Ca4AsP11 (P1)

This crystal was built from BaP3 (P21/c) by replacing 8.33% of the P by As in an ordered pattern, then replacing Ba by Ca.

How was it computed?
The geometry is from HSE06 (420 eV cutoff). Values from r2SCAN and r2SCAN+D4+SOC follow a separate relaxation.

Computing times, on virtual CPUs of a shared AMD EPYC server
Method | k-points | One run
HSE06 | 3×2×2 | 2 min on 1 CPU
r2SCAN | 4×3×3 | 1.9 min on 1 CPU
r2SCAN+D4+SOC | 4×3×3 | 99 s on 2 CPUs
DSH | 2×2×2 | 78 s on 1 CPU
One run is the wall time to compute the 16-atom cell from scratch, at fixed geometry with those k-points, plus any analysis of its bands, orbitals and charges, which differs between methods. One run of DSH leaves out the run for its permittivity. Semilocal runs correct the energies, forces and stresses of HSE06 for a coarse k-mesh, and a single run's time leaves them out.

The formation energy's elemental references include orthorhombic P. The HSE06 k-mesh is coarse, which can put its gap about 0.05 eV off.

Where are the atoms?
The crystal is triclinic (P1). Its primitive cell in POSCAR format:
Ca4AsP11
1.0
5.8901 -0.0175 -0.3679
-0.0086 8.3802 -0.0032
-2.3532 0.0029 7.4453
As P Ca
1 11 4
Direct
0.1471 0.6748 0.5648
0.8443 0.3233 0.4364
0.8334 0.1812 0.9377
0.1673 0.8214 0.0638
0.2738 0.5786 0.1592
0.722 0.4212 0.8341
0.7446 0.0773 0.3456
0.262 0.9334 0.6634
0.4563 0.6242 0.4544
0.5497 0.3756 0.5378
0.5525 0.1236 0.0513
0.4532 0.8781 0.9553
0.217 0.1103 0.3106
0.7823 0.8918 0.6917
0.7887 0.6071 0.1744
0.2058 0.3781 0.8195

What does the calculation predict?
Property | HSE06 | r2SCAN | r2SCAN+D4+SOC
Band gap (eV) | 1.83 | 1.39 | 1.30
Formation energy (eV/atom) | −0.624 | −0.670 | n/a
Volume per atom (Å³) | 22.52 | 22.44 | 21.90
Harmonic-mean electron mass (m_e) | n/a | 0.510 | 0.496

In HSE06 the gap is indirect. PBEsol in a DFT program disagrees on the band gap, giving 0.81 eV.

What is known of its stability?
At 0 K, HSE06 finds no imaginary vibration at the zone centre.